Relaxed structures from a DFT study of Au on W's site in WS2 (P63/mmc)

They can include metastable forms and reference structures, such as a clean host or a free molecule. Learned potentials proposed many of the starting structures, and made any amorphous part.

A periodic cell (AuS76W37, charge -1), relaxed in r2SCAN+rVV10:
114
Lattice="-11.0967 -8.2372 0 -12.6819 5.4914 0 -6.341 0 -12.4942" pbc="T T T"
S -23.709 -4.549 -10.964
S -17.414 -4.321 -10.952
S -25.306 -1.821 -10.969
S -22.161 -1.821 -10.964
S -12.681 -1.833 -10.967
S -9.542 -1.843 -10.997
S -23.8 0.924 -10.965
S -11.103 0.924 -10.974
S -7.973 0.875 -10.957
S -20.616 0.953 -10.985
S -17.405 0.962 -10.984
S -14.226 0.954 -10.976
S -19.002 3.665 -11.014
S -15.777 3.66 -10.994
S -15.766 -7.356 -10.944
S -20.504 -4.568 -10.904
S -14.327 -4.574 -10.9
S -15.817 -1.754 -10.932
S -19.012 -1.749 -10.934
W -7.93 -0.966 -9.46
W -17.392 4.525 -9.456
W -14.221 -6.462 -9.408
W -12.692 -3.652 -9.388
W -25.308 -3.646 -9.41
W -22.136 -3.642 -9.388
W -23.745 -0.902 -9.399
W -14.219 -0.852 -9.4
W -11.098 -0.907 -9.413
W -20.613 -0.845 -9.405
W -17.413 -0.816 -9.391
W -22.211 1.849 -9.416
W -9.508 1.776 -9.417
W -19.008 1.864 -9.433
W -15.809 1.863 -9.415
W -12.654 1.861 -9.403
W -18.955 -3.529 -9.326
W -15.875 -3.531 -9.321
Au -17.402 -5.981 -8.809
S -9.511 -1.827 -7.857
S -20.607 0.979 -7.854
S -19.005 3.679 -7.892
S -15.807 3.675 -7.853
S -15.734 -7.406 -7.819
S -20.552 -4.583 -7.838
S -14.273 -4.584 -7.832
S -11.094 -4.562 -7.84
S -25.302 -1.83 -7.836
S -22.161 -1.806 -7.833
S -12.665 -1.817 -7.835
S -19.041 -1.663 -7.824
S -15.792 -1.664 -7.819
S -7.982 0.84 -7.835
S -11.101 0.917 -7.84
S -17.419 0.999 -7.842
S -14.231 0.97 -7.838
S -12.633 3.685 -7.837
S -17.417 -4.009 -7.537
S -17.435 -6.403 -4.703
S -14.262 -6.406 -4.695
S -11.095 -6.407 -4.691
S -22.192 -3.659 -4.692
S -19.03 -3.657 -4.687
S -15.841 -3.658 -4.686
S -12.679 -3.663 -4.693
S -9.512 -3.663 -4.695
S -20.609 -0.915 -4.691
S -17.437 -0.916 -4.693
S -14.264 -0.915 -4.694
S -11.095 -0.917 -4.698
S -7.925 -0.918 -4.698
S -4.755 -0.917 -4.698
S -19.023 1.83 -4.697
S -15.852 1.831 -4.697
S -12.68 1.832 -4.697
S -9.511 1.832 -4.698
S -14.265 4.578 -4.696
W -12.681 -7.322 -3.13
W -20.61 -4.577 -3.129
W -17.435 -4.574 -3.136
W -14.261 -4.578 -3.129
W -11.095 -4.576 -3.13
W -7.926 -4.576 -3.133
W -22.192 -1.83 -3.128
W -19.024 -1.828 -3.129
W -15.849 -1.829 -3.13
W -12.679 -1.832 -3.133
W -9.51 -1.831 -3.135
W -6.34 -1.831 -3.135
W -17.437 0.916 -3.135
W -14.266 0.916 -3.135
W -11.095 0.914 -3.136
W -7.924 0.915 -3.14
W -4.753 0.916 -3.139
W -15.851 3.662 -3.136
W -12.681 3.662 -3.133
S -14.266 -6.41 -1.568
S -11.096 -6.407 -1.565
S -22.194 -3.661 -1.567
S -19.021 -3.661 -1.57
S -15.849 -3.662 -1.57
S -12.678 -3.66 -1.567
S -9.51 -3.659 -1.57
S -6.341 -3.661 -1.572
S -20.609 -0.914 -1.566
S -17.436 -0.913 -1.571
S -14.264 -0.913 -1.572
S -11.094 -0.916 -1.573
S -7.924 -0.913 -1.576
S -4.755 -0.913 -1.575
S -15.852 1.831 -1.575
S -12.68 1.829 -1.574
S -9.509 1.827 -1.575
S -6.339 1.831 -1.579
S -14.268 4.575 -1.571

A periodic cell (AuS76W37, charge +1), relaxed in r2SCAN+rVV10:
114
Lattice="-11.0967 -8.2372 0 -12.6819 5.4914 0 -6.341 0 -12.4942" pbc="T T T"
S -20.586 -4.566 -10.96
S -14.219 -4.581 -10.952
S -17.398 -4.443 -11.004
S -22.15 -1.814 -10.954
S -18.996 -1.77 -10.965
S -15.799 -1.771 -10.968
S -15.725 -7.351 -10.882
S -23.734 -4.578 -10.94
S -25.296 -1.855 -10.947
S -9.506 -1.857 -10.943
S -12.649 -1.826 -10.947
S -23.741 0.914 -10.944
S -20.562 0.932 -10.938
S -17.406 0.938 -10.943
S -14.222 0.921 -10.943
S -11.089 0.898 -10.95
S -7.972 0.897 -10.878
S -15.783 3.63 -10.939
S -18.985 3.682 -10.884
W -14.122 -6.38 -9.365
W -25.31 -3.68 -9.367
W -12.65 -3.654 -9.388
W -22.145 -3.644 -9.389
W -18.982 -3.619 -9.436
W -15.824 -3.614 -9.434
W -23.732 -0.92 -9.383
W -20.575 -0.895 -9.385
W -17.395 -0.891 -9.393
W -14.225 -0.902 -9.384
W -11.074 -0.93 -9.37
W -22.163 1.818 -9.373
W -18.984 1.828 -9.361
W -15.807 1.816 -9.371
W -12.645 1.829 -9.375
W -9.576 1.866 -9.373
Au -17.393 -6.962 -9.252
W -7.994 -0.977 -9.333
W -17.293 4.514 -9.329
S -17.399 -4.574 -7.921
S -14.241 -4.557 -7.838
S -11.072 -4.582 -7.82
S -20.557 -4.546 -7.841
S -9.538 -1.888 -7.781
S -25.277 -1.844 -7.797
S -22.148 -1.819 -7.819
S -18.98 -1.816 -7.839
S -15.815 -1.816 -7.833
S -12.661 -1.836 -7.814
S -20.571 0.912 -7.807
S -17.398 0.909 -7.806
S -14.22 0.907 -7.81
S -11.09 0.902 -7.792
S -15.749 3.599 -7.775
S -18.986 3.65 -7.794
S -12.618 3.663 -7.812
S -15.628 -7.417 -7.708
S -8.06 0.827 -7.731
S -17.434 -6.408 -4.688
S -14.261 -6.406 -4.679
S -11.095 -6.404 -4.677
S -22.193 -3.66 -4.68
S -19.021 -3.661 -4.687
S -15.85 -3.661 -4.687
S -12.68 -3.661 -4.682
S -9.511 -3.662 -4.679
S -20.608 -0.916 -4.682
S -17.436 -0.915 -4.685
S -14.265 -0.914 -4.683
S -11.095 -0.915 -4.68
S -7.926 -0.918 -4.682
S -4.751 -0.918 -4.68
S -19.022 1.83 -4.682
S -15.85 1.83 -4.68
S -12.68 1.833 -4.679
S -9.512 1.832 -4.681
S -14.264 4.576 -4.676
W -12.678 -7.32 -3.118
W -20.605 -4.574 -3.123
W -17.434 -4.576 -3.127
W -14.265 -4.574 -3.122
W -11.095 -4.574 -3.117
W -7.924 -4.576 -3.121
W -22.192 -1.829 -3.12
W -19.021 -1.831 -3.125
W -15.851 -1.83 -3.125
W -12.681 -1.83 -3.122
W -9.509 -1.83 -3.121
W -6.339 -1.831 -3.122
W -17.436 0.915 -3.122
W -14.265 0.915 -3.121
W -11.095 0.917 -3.12
W -7.922 0.916 -3.125
W -4.753 0.915 -3.124
W -15.849 3.661 -3.118
W -12.679 3.662 -3.117
S -14.266 -6.406 -1.561
S -11.094 -6.404 -1.557
S -22.188 -3.661 -1.559
S -19.018 -3.661 -1.566
S -15.852 -3.66 -1.565
S -12.682 -3.658 -1.56
S -9.508 -3.659 -1.56
S -6.34 -3.661 -1.562
S -20.605 -0.917 -1.561
S -17.436 -0.916 -1.565
S -14.267 -0.917 -1.563
S -11.095 -0.916 -1.561
S -7.924 -0.914 -1.563
S -4.754 -0.915 -1.562
S -15.851 1.828 -1.561
S -12.68 1.831 -1.559
S -9.506 1.831 -1.564
S -6.338 1.831 -1.566
S -14.266 4.578 -1.556

A periodic cell (AuS76W37, charge +1), relaxed in r2SCAN+rVV10:
114
Lattice="-11.0967 -8.2372 0 -12.6819 5.4914 0 -6.341 0 -12.4942" pbc="T T T"
S -15.677 -7.466 -11.042
S -17.465 -4.355 -11.039
S -25.298 -1.876 -10.951
S -15.849 -1.755 -10.953
S -23.78 -4.609 -10.91
S -20.633 -4.624 -10.876
S -14.272 -4.583 -10.941
S -22.2 -1.858 -10.908
S -19.054 -1.795 -10.933
S -12.692 -1.842 -10.913
S -9.539 -1.846 -10.879
S -23.792 0.9 -10.918
S -20.641 0.905 -10.905
S -17.473 0.922 -10.911
S -14.277 0.904 -10.913
S -11.11 0.891 -10.873
S -19.08 3.647 -10.879
S -15.839 3.614 -10.939
S -7.91 0.912 -10.752
Au -16.998 -6.156 -9.552
W -14.19 -6.482 -9.409
W -25.363 -3.687 -9.359
W -12.702 -3.679 -9.365
W -19.115 -3.595 -9.36
W -15.873 -3.558 -9.409
W -23.784 -0.933 -9.354
W -17.45 -0.909 -9.36
W -14.279 -0.923 -9.351
W -15.866 1.812 -9.35
W -17.432 4.446 -9.362
W -22.212 -3.686 -9.334
W -7.989 -0.961 -9.259
W -20.632 -0.92 -9.345
W -11.135 -0.945 -9.32
W -22.229 1.802 -9.337
W -19.063 1.817 -9.333
W -12.712 1.809 -9.337
W -9.563 1.787 -9.256
S -15.85 -7.393 -7.889
S -14.316 -4.609 -7.851
S -17.489 -4.54 -7.887
S -20.631 -4.574 -7.759
S -11.138 -4.602 -7.786
S -25.357 -1.861 -7.791
S -12.723 -1.871 -7.778
S -22.212 -1.845 -7.781
S -19.039 -1.805 -7.783
S -15.87 -1.815 -7.786
S -20.643 0.894 -7.771
S -17.459 0.905 -7.787
S -14.295 0.895 -7.779
S -19.032 3.626 -7.759
S -15.841 3.627 -7.779
S -12.703 3.64 -7.777
S -9.582 -1.898 -7.744
S -8.086 0.81 -7.676
S -11.181 0.88 -7.746
S -17.437 -6.408 -4.679
S -14.267 -6.409 -4.678
S -11.096 -6.406 -4.675
S -22.195 -3.66 -4.676
S -19.02 -3.662 -4.681
S -15.853 -3.663 -4.681
S -12.682 -3.662 -4.678
S -9.511 -3.661 -4.676
S -20.608 -0.915 -4.678
S -17.436 -0.915 -4.679
S -14.267 -0.914 -4.678
S -11.096 -0.914 -4.678
S -7.926 -0.916 -4.679
S -4.754 -0.913 -4.677
S -19.022 1.832 -4.677
S -15.852 1.833 -4.676
S -12.684 1.832 -4.676
S -9.514 1.83 -4.68
S -14.268 4.578 -4.676
W -12.682 -7.322 -3.115
W -20.608 -4.577 -3.12
W -17.436 -4.578 -3.118
W -14.268 -4.578 -3.12
W -11.096 -4.576 -3.115
W -7.924 -4.576 -3.119
W -22.193 -1.83 -3.116
W -19.021 -1.831 -3.121
W -15.852 -1.832 -3.119
W -12.683 -1.83 -3.119
W -9.51 -1.829 -3.118
W -6.34 -1.829 -3.117
W -17.437 0.917 -3.118
W -14.268 0.916 -3.116
W -11.098 0.917 -3.117
W -7.927 0.916 -3.12
W -4.755 0.916 -3.115
W -15.852 3.663 -3.115
W -12.684 3.662 -3.117
S -14.266 -6.407 -1.554
S -11.095 -6.406 -1.552
S -22.193 -3.664 -1.559
S -19.022 -3.662 -1.561
S -15.852 -3.663 -1.558
S -12.685 -3.66 -1.56
S -9.509 -3.658 -1.559
S -6.34 -3.66 -1.557
S -20.603 -0.915 -1.559
S -17.436 -0.915 -1.559
S -14.268 -0.916 -1.557
S -11.097 -0.914 -1.558
S -7.925 -0.913 -1.558
S -4.755 -0.913 -1.554
S -15.853 1.832 -1.555
S -12.683 1.832 -1.555
S -9.511 1.831 -1.558
S -6.342 1.83 -1.557
S -14.267 4.579 -1.552

A periodic cell (AuS36W17, charge +1), relaxed in r2SCAN+rVV10:
54
Lattice="9.5115 0 0 4.7557 8.2372 0 0 0 12.4942" pbc="T T T"
S 4.782 0.907 1.547
S 9.47 3.82 1.544
S 7.963 6.434 1.47
S 11.098 6.437 1.541
S 1.687 0.805 1.551
S 7.896 0.892 1.588
S 3.16 3.655 1.578
S 6.344 3.652 1.567
S 4.749 6.405 1.564
W 3.233 1.779 3.124
W 6.313 1.82 3.127
Au 9.954 2.088 3.115
W 4.757 4.572 3.123
W 7.834 4.717 3.122
W 11.084 4.662 3.119
W 6.408 7.169 3.122
W 9.505 7.321 3.123
W 12.664 7.291 3.125
S 1.68 0.805 4.692
S 4.778 0.904 4.703
S 7.888 0.885 4.669
S 3.158 3.655 4.666
S 6.346 3.654 4.681
S 9.471 3.815 4.692
S 4.75 6.403 4.683
S 11.097 6.433 4.704
S 7.963 6.431 4.775
S 3.174 1.831 7.812
S 6.345 1.832 7.811
S 9.515 1.832 7.812
S 4.757 4.576 7.814
S 7.929 4.577 7.814
S 11.1 4.578 7.811
S 6.344 7.325 7.816
S 9.517 7.327 7.814
S 12.685 7.325 7.812
W 1.595 0.923 9.371
W 4.766 0.924 9.37
W 7.936 0.923 9.37
W 3.179 3.667 9.37
W 6.349 3.666 9.371
W 9.521 3.668 9.369
W 4.763 6.414 9.369
W 7.937 6.415 9.37
W 11.108 6.414 9.37
S 3.175 1.832 10.929
S 6.346 1.831 10.928
S 9.514 1.833 10.928
S 4.756 4.577 10.927
S 7.93 4.577 10.925
S 11.099 4.578 10.928
S 6.343 7.324 10.926
S 9.518 7.324 10.926
S 12.685 7.324 10.928

A periodic cell (AuS76W37, charge +1), relaxed in r2SCAN+rVV10:
114
Lattice="-11.0967 -8.2372 0 -12.6819 5.4914 0 -6.341 0 -12.4942" pbc="T T T"
S -15.744 -7.41 -10.955
S -17.453 -4.427 -10.955
S -25.307 -1.853 -10.954
S -15.84 -1.764 -10.957
S -15.827 3.64 -10.951
S -23.773 -4.588 -10.937
S -20.617 -4.585 -10.927
S -14.275 -4.578 -10.917
S -9.541 -1.857 -10.937
S -22.188 -1.836 -10.934
S -19.027 -1.788 -10.945
S -12.688 -1.838 -10.938
S -23.787 0.911 -10.937
S -20.624 0.913 -10.937
S -17.448 0.929 -10.932
S -14.269 0.917 -10.937
S -11.125 0.902 -10.932
S -7.98 0.874 -10.912
S -19.041 3.648 -10.929
W -14.167 -6.468 -9.374
Au -16.967 -6.131 -9.38
W -25.346 -3.671 -9.371
W -22.196 -3.67 -9.37
W -12.681 -3.661 -9.371
W -19.097 -3.587 -9.37
W -15.853 -3.534 -9.373
W -23.767 -0.916 -9.371
W -20.612 -0.907 -9.37
W -17.431 -0.894 -9.37
W -14.261 -0.907 -9.37
W -11.115 -0.929 -9.369
W -7.969 -0.944 -9.366
W -22.211 1.817 -9.37
W -19.045 1.83 -9.37
W -15.849 1.831 -9.37
W -12.694 1.825 -9.37
W -9.539 1.803 -9.366
W -17.422 4.463 -9.371
S -15.752 -7.407 -7.798
S -20.617 -4.582 -7.81
S -14.276 -4.58 -7.828
S -11.106 -4.581 -7.804
S -17.454 -4.436 -7.796
S -25.31 -1.852 -7.79
S -9.543 -1.859 -7.8
S -22.188 -1.835 -7.807
S -19.027 -1.789 -7.796
S -15.841 -1.767 -7.785
S -12.688 -1.84 -7.802
S -20.624 0.913 -7.803
S -17.447 0.929 -7.808
S -14.269 0.917 -7.803
S -11.128 0.901 -7.805
S -7.988 0.868 -7.816
S -19.039 3.647 -7.809
S -15.826 3.641 -7.791
S -12.677 3.65 -7.804
S -17.437 -6.407 -4.687
S -14.265 -6.408 -4.683
S -11.096 -6.407 -4.681
S -22.194 -3.661 -4.683
S -19.022 -3.661 -4.685
S -15.85 -3.66 -4.684
S -12.681 -3.662 -4.683
S -9.511 -3.661 -4.683
S -20.609 -0.915 -4.684
S -17.437 -0.914 -4.684
S -14.266 -0.914 -4.683
S -11.096 -0.914 -4.685
S -7.926 -0.915 -4.687
S -4.755 -0.915 -4.683
S -19.023 1.832 -4.684
S -15.852 1.832 -4.683
S -12.683 1.832 -4.683
S -9.512 1.83 -4.688
S -14.267 4.577 -4.682
W -12.682 -7.322 -3.12
W -20.608 -4.577 -3.126
W -17.437 -4.577 -3.125
W -14.267 -4.577 -3.123
W -11.096 -4.577 -3.122
W -7.926 -4.576 -3.124
W -22.193 -1.83 -3.122
W -19.022 -1.83 -3.125
W -15.852 -1.83 -3.123
W -12.682 -1.83 -3.124
W -9.511 -1.829 -3.125
W -6.342 -1.829 -3.124
W -17.438 0.917 -3.124
W -14.268 0.915 -3.123
W -11.097 0.917 -3.124
W -7.927 0.916 -3.127
W -4.755 0.916 -3.124
W -15.852 3.662 -3.122
W -12.683 3.662 -3.123
S -14.267 -6.407 -1.561
S -11.096 -6.406 -1.559
S -22.192 -3.662 -1.563
S -19.022 -3.662 -1.566
S -15.852 -3.662 -1.564
S -12.682 -3.66 -1.563
S -9.51 -3.659 -1.563
S -6.341 -3.66 -1.563
S -20.606 -0.915 -1.563
S -17.437 -0.915 -1.565
S -14.267 -0.915 -1.563
S -11.096 -0.914 -1.564
S -7.926 -0.913 -1.565
S -4.755 -0.914 -1.562
S -15.853 1.831 -1.563
S -12.682 1.831 -1.563
S -9.511 1.831 -1.565
S -6.341 1.83 -1.565
S -14.267 4.576 -1.559

A periodic cell (AuS36W17, charge -3), relaxed in r2SCAN+rVV10:
54
Lattice="9.5115 0 0 4.7557 8.2372 0 0 0 12.4942" pbc="T T T"
S 7.801 0.743 1.429
S 1.666 0.859 1.495
S 4.768 0.898 1.521
S 4.791 6.37 1.541
S 7.962 6.417 1.53
S 11.069 6.403 1.497
S 6.406 3.648 1.588
S 3.184 3.666 1.565
S 9.571 3.739 1.649
W 3.207 1.818 3.079
W 6.277 1.768 3.118
W 4.787 4.556 3.114
W 12.645 7.197 3.076
W 6.384 7.279 3.079
W 9.516 7.322 3.116
Au 9.032 2.067 3.214
W 7.964 4.683 3.152
W 11.17 4.685 3.164
S 1.56 0.918 4.586
S 4.785 6.394 4.648
S 7.815 0.773 4.687
S 4.705 0.912 4.684
S 3.205 3.64 4.664
S 6.378 3.647 4.671
S 7.93 6.47 4.707
S 11.106 6.46 4.742
S 9.597 3.95 4.845
S 3.178 1.824 7.804
S 6.345 1.817 7.804
S 9.521 1.828 7.806
S 4.766 4.575 7.806
S 7.934 4.573 7.803
S 11.108 4.573 7.802
S 6.346 7.318 7.808
S 9.521 7.32 7.808
S 12.688 7.32 7.805
W 1.603 0.915 9.37
W 4.764 0.92 9.374
W 7.936 0.915 9.371
W 3.187 3.655 9.371
W 6.356 3.652 9.368
W 9.522 3.667 9.366
W 4.764 6.411 9.369
W 7.937 6.402 9.369
W 11.115 6.407 9.371
S 3.174 1.826 10.943
S 6.351 1.814 10.945
S 9.522 1.828 10.93
S 4.768 4.569 10.933
S 7.934 4.568 10.932
S 11.107 4.568 10.93
S 6.35 7.318 10.935
S 9.522 7.318 10.935
S 12.685 7.324 10.94

A periodic cell (AuS36W17, charge -3), relaxed in r2SCAN+rVV10:
54
Lattice="9.5115 0 0 4.7557 8.2372 0 0 0 12.4942" pbc="T T T"
S 9.447 3.933 1.386
S 7.88 0.882 1.548
S 7.942 6.44 1.536
S 11.12 6.431 1.547
S 1.698 0.766 1.555
S 4.789 0.905 1.571
S 3.152 3.62 1.59
S 6.333 3.637 1.573
S 4.765 6.395 1.593
W 6.335 1.808 3.129
Au 9.985 2.07 3.098
W 4.746 4.553 3.13
W 11.057 4.633 3.102
W 7.902 4.657 3.089
W 9.527 7.308 3.129
W 12.671 7.294 3.135
W 3.21 1.744 3.15
W 6.411 7.234 3.168
S 4.797 0.896 4.704
S 7.889 0.864 4.708
S 3.137 3.638 4.662
S 6.351 3.651 4.669
S 9.456 3.786 4.679
S 4.747 6.385 4.688
S 7.974 6.38 4.721
S 11.114 6.405 4.694
S 1.8 0.705 4.873
S 3.162 1.822 7.809
S 6.337 1.825 7.809
S 9.502 1.827 7.813
S 4.744 4.57 7.811
S 7.919 4.571 7.813
S 11.085 4.574 7.811
S 6.331 7.316 7.814
S 9.501 7.319 7.81
S 12.674 7.319 7.809
W 1.582 0.915 9.375
W 4.751 0.914 9.375
W 7.921 0.912 9.377
W 3.16 3.655 9.378
W 6.332 3.66 9.375
W 9.508 3.663 9.38
W 4.747 6.403 9.38
W 7.92 6.405 9.376
W 11.092 6.406 9.379
S 3.162 1.82 10.945
S 6.335 1.826 10.945
S 9.502 1.826 10.941
S 4.743 4.572 10.944
S 7.914 4.573 10.939
S 11.087 4.574 10.945
S 6.332 7.32 10.941
S 9.502 7.316 10.944
S 12.674 7.322 10.946

A periodic cell (AuS76W37, charge -2, atomic moments summing to 0.7 μB), relaxed in r2SCAN+rVV10:
114
Lattice="-11.0967 -8.2372 0 -12.6819 5.4914 0 -6.341 0 -12.4942" pbc="T T T"
S -15.688 -7.321 -10.958
S -17.452 -4.413 -10.969
S -25.306 -1.819 -10.962
S -12.729 -1.808 -10.95
S -19.042 -1.738 -10.952
S -15.873 -1.743 -10.955
S -11.188 0.924 -10.963
S -8.142 0.896 -10.973
S -14.298 0.956 -10.95
S -23.768 -4.547 -10.948
S -20.603 -4.543 -10.929
S -14.298 -4.544 -10.929
S -22.182 -1.791 -10.948
S -9.588 -1.829 -10.949
S -23.805 0.939 -10.946
S -20.627 0.977 -10.944
S -17.466 0.989 -10.949
S -19.044 3.737 -10.909
S -15.821 3.678 -10.949
W -14.15 -6.385 -9.374
W -25.336 -3.638 -9.379
W -22.189 -3.62 -9.384
W -19.026 -3.562 -9.397
W -15.878 -3.562 -9.396
W -12.712 -3.63 -9.384
W -23.763 -0.894 -9.382
W -14.297 -0.864 -9.384
W -11.163 -0.898 -9.38
W -8.053 -0.923 -9.369
W -20.617 -0.848 -9.383
W -17.457 -0.834 -9.386
W -9.661 1.847 -9.377
W -22.234 1.855 -9.38
W -19.045 1.891 -9.377
W -15.866 1.868 -9.38
W -12.721 1.857 -9.382
W -17.356 4.579 -9.366
Au -17.469 -6.943 -9.329
S -11.126 -4.553 -7.818
S -20.596 -4.535 -7.843
S -14.306 -4.535 -7.841
S -17.452 -4.444 -7.84
S -25.297 -1.819 -7.796
S -22.179 -1.792 -7.818
S -19.037 -1.751 -7.823
S -15.878 -1.754 -7.821
S -12.733 -1.809 -7.815
S -9.597 -1.836 -7.804
S -6.362 -1.765 -7.831
S -11.194 0.924 -7.797
S -20.628 0.971 -7.815
S -17.464 0.98 -7.813
S -14.298 0.951 -7.814
S -15.811 3.667 -7.802
S -12.666 3.69 -7.816
S -15.646 -7.343 -7.747
S -8.173 0.883 -7.75
S -17.437 -6.407 -4.699
S -14.261 -6.405 -4.689
S -11.095 -6.404 -4.68
S -22.193 -3.657 -4.686
S -19.023 -3.659 -4.697
S -15.85 -3.66 -4.696
S -12.679 -3.661 -4.686
S -9.514 -3.662 -4.685
S -20.61 -0.914 -4.687
S -17.438 -0.915 -4.694
S -14.265 -0.915 -4.689
S -11.097 -0.915 -4.687
S -7.928 -0.918 -4.692
S -4.753 -0.916 -4.692
S -19.025 1.831 -4.69
S -15.852 1.831 -4.689
S -12.682 1.833 -4.686
S -9.515 1.833 -4.691
S -14.265 4.579 -4.686
W -12.681 -7.321 -3.121
W -20.606 -4.574 -3.127
W -17.437 -4.575 -3.136
W -14.267 -4.574 -3.127
W -11.097 -4.574 -3.118
W -7.927 -4.575 -3.125
W -22.192 -1.83 -3.12
W -19.022 -1.831 -3.13
W -15.852 -1.831 -3.131
W -12.681 -1.831 -3.124
W -9.511 -1.831 -3.124
W -6.341 -1.83 -3.128
W -17.438 0.915 -3.129
W -14.267 0.916 -3.126
W -11.097 0.916 -3.126
W -7.927 0.916 -3.134
W -4.754 0.916 -3.133
W -15.852 3.662 -3.126
W -12.681 3.663 -3.124
S -14.271 -6.405 -1.565
S -11.096 -6.406 -1.555
S -22.19 -3.661 -1.56
S -19.019 -3.661 -1.568
S -15.854 -3.661 -1.568
S -12.684 -3.66 -1.558
S -9.51 -3.659 -1.557
S -6.34 -3.659 -1.565
S -20.603 -0.915 -1.562
S -17.436 -0.915 -1.569
S -14.269 -0.916 -1.565
S -11.096 -0.914 -1.561
S -7.924 -0.912 -1.568
S -4.756 -0.912 -1.567
S -15.854 1.83 -1.566
S -12.682 1.831 -1.563
S -9.509 1.831 -1.568
S -6.341 1.832 -1.574
S -14.268 4.576 -1.56

A periodic cell (AuS76W37, charge -2, atomic moments summing to 0.8 μB), relaxed in r2SCAN+rVV10:
114
Lattice="-11.0967 -8.2372 0 -12.6819 5.4914 0 -6.341 0 -12.4942" pbc="T T T"
S -15.776 -7.367 -10.984
S -23.722 -4.568 -10.979
S -12.699 -1.852 -10.982
S -9.557 -1.855 -11.017
S -25.318 -1.84 -10.994
S -22.173 -1.84 -10.98
S -23.816 0.907 -10.98
S -20.629 0.935 -11.003
S -17.42 0.944 -11.004
S -14.244 0.933 -10.995
S -11.118 0.903 -10.999
S -7.989 0.867 -10.988
S -15.794 3.649 -11.018
S -19.018 3.654 -11.03
S -20.518 -4.584 -10.909
S -14.343 -4.59 -10.91
S -17.432 -4.387 -10.942
S -19.02 -1.783 -10.949
S -15.84 -1.788 -10.945
W -7.944 -0.985 -9.479
W -19.023 1.848 -9.453
W -17.407 4.508 -9.476
W -14.216 -6.475 -9.425
W -25.324 -3.664 -9.431
W -22.152 -3.658 -9.402
W -12.709 -3.67 -9.404
W -23.76 -0.924 -9.418
W -20.623 -0.865 -9.424
W -14.24 -0.873 -9.419
W -11.115 -0.923 -9.433
W -17.43 -0.837 -9.409
W -22.227 1.835 -9.437
W -12.668 1.836 -9.423
W -9.546 1.763 -9.426
W -15.824 1.85 -9.437
W -15.884 -3.556 -9.325
W -18.982 -3.546 -9.325
Au -17.432 -5.99 -8.764
S -15.759 -7.411 -7.853
S -11.106 -4.579 -7.859
S -22.174 -1.821 -7.851
S -12.682 -1.833 -7.853
S -9.527 -1.842 -7.878
S -8.006 0.825 -7.853
S -11.125 0.893 -7.85
S -20.621 0.964 -7.876
S -17.433 0.984 -7.864
S -14.25 0.951 -7.859
S -19.021 3.666 -7.911
S -15.822 3.66 -7.875
S -12.651 3.664 -7.857
S -20.577 -4.603 -7.847
S -14.283 -4.606 -7.845
S -25.313 -1.852 -7.849
S -19.054 -1.676 -7.835
S -15.811 -1.683 -7.834
S -17.435 -4.011 -7.516
S -17.436 -6.4 -4.725
S -14.262 -6.403 -4.716
S -11.096 -6.405 -4.712
S -22.193 -3.656 -4.714
S -19.032 -3.653 -4.709
S -15.841 -3.656 -4.709
S -12.68 -3.661 -4.715
S -9.512 -3.661 -4.717
S -20.611 -0.912 -4.712
S -17.439 -0.915 -4.715
S -14.265 -0.914 -4.715
S -11.096 -0.915 -4.719
S -7.925 -0.915 -4.721
S -4.755 -0.913 -4.72
S -19.024 1.831 -4.719
S -15.854 1.834 -4.719
S -12.682 1.835 -4.719
S -9.512 1.836 -4.719
S -14.266 4.581 -4.717
W -12.681 -7.319 -3.15
W -20.611 -4.573 -3.15
W -17.436 -4.571 -3.159
W -11.095 -4.574 -3.15
W -7.927 -4.573 -3.154
W -15.851 -1.826 -3.151
W -12.679 -1.83 -3.154
W -9.51 -1.829 -3.157
W -6.34 -1.829 -3.157
W -17.438 0.918 -3.156
W -14.266 0.918 -3.157
W -11.096 0.917 -3.159
W -7.924 0.919 -3.162
W -4.754 0.92 -3.159
W -15.851 3.665 -3.157
W -12.682 3.665 -3.155
W -14.262 -4.575 -3.15
W -22.194 -1.827 -3.148
W -19.025 -1.824 -3.149
S -14.267 -6.407 -1.588
S -11.097 -6.404 -1.585
S -22.196 -3.659 -1.588
S -19.022 -3.658 -1.591
S -15.851 -3.66 -1.591
S -12.678 -3.658 -1.588
S -9.511 -3.657 -1.59
S -6.342 -3.658 -1.593
S -20.61 -0.91 -1.585
S -17.437 -0.911 -1.591
S -14.264 -0.911 -1.593
S -11.094 -0.913 -1.595
S -7.925 -0.911 -1.598
S -4.756 -0.911 -1.597
S -15.852 1.834 -1.596
S -12.682 1.831 -1.596
S -9.51 1.829 -1.596
S -6.34 1.834 -1.6
S -14.268 4.578 -1.591

A periodic cell (AuS36W17, charge -2, atomic moments summing to 0.8 μB), relaxed in r2SCAN+rVV10:
54
Lattice="9.5115 0 0 4.7557 8.2372 0 0 0 12.4942" pbc="T T T"
S 1.997 0.652 1.26
S 3.128 3.66 1.545
S 9.451 3.836 1.484
S 11.107 6.435 1.532
S 4.873 0.905 1.56
S 7.891 0.911 1.579
S 6.3 3.671 1.58
S 7.965 6.347 1.552
S 4.744 6.441 1.581
Au 9.889 1.73 2.567
W 3.195 1.746 3.047
W 4.716 4.582 3.117
W 11.029 4.635 3.099
W 6.432 7.307 3.086
W 9.537 7.298 3.125
W 6.309 1.874 3.17
W 7.845 4.594 3.155
W 12.61 7.312 3.154
S 3.095 3.627 4.617
S 1.717 0.814 4.714
S 4.739 0.913 4.678
S 7.851 0.882 4.74
S 6.268 3.691 4.718
S 9.477 3.732 4.685
S 7.933 6.399 4.698
S 11.078 6.393 4.714
S 4.76 6.455 4.65
S 3.168 1.83 7.796
S 6.341 1.829 7.794
S 9.511 1.829 7.8
S 4.748 4.576 7.793
S 7.924 4.57 7.794
S 11.089 4.574 7.795
S 6.335 7.321 7.795
S 9.509 7.323 7.794
S 12.677 7.325 7.793
W 1.587 0.915 9.362
W 4.759 0.918 9.357
W 7.928 0.917 9.361
W 3.168 3.665 9.358
W 6.337 3.662 9.358
W 9.511 3.661 9.363
W 4.749 6.407 9.356
W 7.925 6.404 9.354
W 11.097 6.409 9.36
S 3.177 1.834 10.916
S 6.341 1.829 10.925
S 9.512 1.827 10.934
S 4.75 4.576 10.924
S 7.919 4.574 10.918
S 11.096 4.577 10.924
S 6.335 7.307 10.911
S 9.507 7.32 10.922
S 12.678 7.322 10.926
